Tetragonal Li2CaVF8 from first principles

The starting structure is that of Li2CaHfF8 (I-4), with Hf replaced by V.

VASP relaxed the atoms and the lattice in PBE+U, with PBE PAW potentials (Li_sv, F, Ca_pv, V_pv), a 520 eV cutoff, Gaussian smearing of 0.05 eV, U = 3.25 eV on V d and 6×6×6 k-points along the computed cell's own vectors. r2SCAN was run once at that geometry, with no U, from the same starting spins. The spins are collinear and spin–orbit coupling is left out, so no moment has an orbital part. An atom's moment is the part within a sphere round it, so the atoms' moments needn't add up to the cell's. In a test, such moments on V to Ni lay typically 0.2 to 0.4 μB from measured ordered moments. In a test, a search of spin orders like the one below ended with antiparallel spins for three in four known antiferromagnets, and with parallel ones for seven in eight ferromagnets.

Computing times, on virtual CPUs of a shared Intel Xeon server
Method | k-points | Work | Runs | Total CPU time
PBE+U (VASP) | 6×6×6 | 1 cell of 12 atoms, relaxed | 6 | 2.4 h
r2SCAN (VASP) | 6×6×6 | 1 cell of 12 atoms, fixed geometry | 1 | 52 min
A total includes any relaxation, mostly from another method's geometry, and further runs for band edges, spin states, other properties or references, whose cells and meshes can differ.

The PBE+U formation energy is against the pure elements, each relaxed by the same method but with no U on V. It includes the fitted corrections of Wang et al. (2021) that the Materials Project uses: −0.462 eV for each F and −1.700 eV for each V. In a test on known compounds, such values lay typically 0.05 eV per atom from measured enthalpies, and over 0.18 in one case of ten. It doesn't show whether the crystal is stable against other compounds.

The crystal is tetragonal, I-4 (No. 82), with a = 5.099 Å, c = 10.242 Å. These and the sites are of the conventional cell, and the computed one has 12 atoms.

Element | Site | Position | Spin moment in PBE+U (μB) | Spin moment in r2SCAN (μB)
Li | 2c | 0, 1/2, 1/4 | 0.00 | 0.00
Li | 2a | 0, 0, 0 | 0.00 | 0.00
F | 8g | 0.2899, 0.3013, 0.1827 | 0.00 | 0.00
F | 8g | 0.7014, 0.1390, 0.0906 | −0.02 | −0.02
Ca | 2b | 0, 0, 1/2 | 0.00 | 0.00
V | 2d | 1/2, 0, 1/4 | 1.04 | 1.03

Property | Method and value
Net spin moment of the 12-atom cell | PBE+U gives 1.00 μB, r2SCAN gives 0.99 μB
Formation energy | PBE+U gives −3.348 eV/atom
Volume | PBE+U gives 11.09 Å³ per atom

In PBE+U the state given has parallel spins, and a gap at the computed k-points. Its spins started with sizes of 3 μB on V. The crystal was first relaxed from a start with parallel spins, and two other patterns of signs were then tried at that geometry. The first state is the one given. The nearest other had antiparallel spins that cancel, and lay within 1 meV per atom of V of it, above or below. So small a difference leaves the true order open. The relaxation kept the symmetry of the atoms and their starting spins. Any distortions of under 0.02 Å were then averaged out.